Crystal record: Mn3Ni3AsP2 (P-62m)

The starting structure is that of MnNiP (P-62m), with 1/3 of the P replaced by As in one ordered arrangement.

PBE: plane-wave DFT, gave the structure
PET-OMat-S: machine-learned potential, relaxed for itself
r2SCAN: meta-GGA DFT, at the PBE geometry

Computing times, on virtual CPUs of a shared Intel Xeon (Granite Rapids) server
Method | k-points | One run
PBE | 6×6×9 | 3.5 min on 1 CPU
r2SCAN | 6×6×9 | 3.1 min on 4 CPUs
PET-OMat-S | n/a | under 1 s on 1 CPU
One run is the wall time to compute the 9-atom cell from scratch, at fixed geometry with those k-points, plus any analysis of its bands, orbitals and charges, which differs between methods.

The density of states is a broadened average over interpolated bands, and can be 20% or more from the value at the Fermi level itself. The formation energy's elemental references include antiferromagnetic fcc Mn and orthorhombic P. Bulk Mn3Ni3AsP2 was computed with parallel spins. At its relaxed geometry under PBE, the lower of two antiparallel starts ends about 20 meV per magnetic atom lower, so the moment, gap and stability given are not the ground state's.

Property | PBE | PET-OMat-S | r2SCAN
Formation energy (eV/atom) | −0.429 | −0.442 | n/a
Spin moment per atom (μB) | 0.86 | n/a | 1.18
Volume per atom (Å³) | 12.06 | 12.08 | n/a
Bulk modulus (GPa) | n/a | 128 | n/a
Density of states at E_F (states/eV per atom) | 0.79 | n/a | 0.53

It has no band gap in PBE, and the states at the Fermi level are mainly Mn d and Ni d.

At 0 K, PET-OMat-S finds no imaginary vibration in a supercell of 72 atoms.

data_Mn3Ni3AsP2
_symmetry_space_group_name_H-M 'P-62m'
_symmetry_Int_Tables_number 189
_cell_length_a 5.959
_cell_length_b 5.959
_cell_length_c 3.53
_cell_angle_alpha 90
_cell_angle_beta 90
_cell_angle_gamma 120
loop_
_atom_site_label
_atom_site_fract_x
_atom_site_fract_y
_atom_site_fract_z
P1 0.3333 0.6667 0.5
Mn1 0 0.592 0
Ni1 0 0.2682 0.5
As1 0 0 0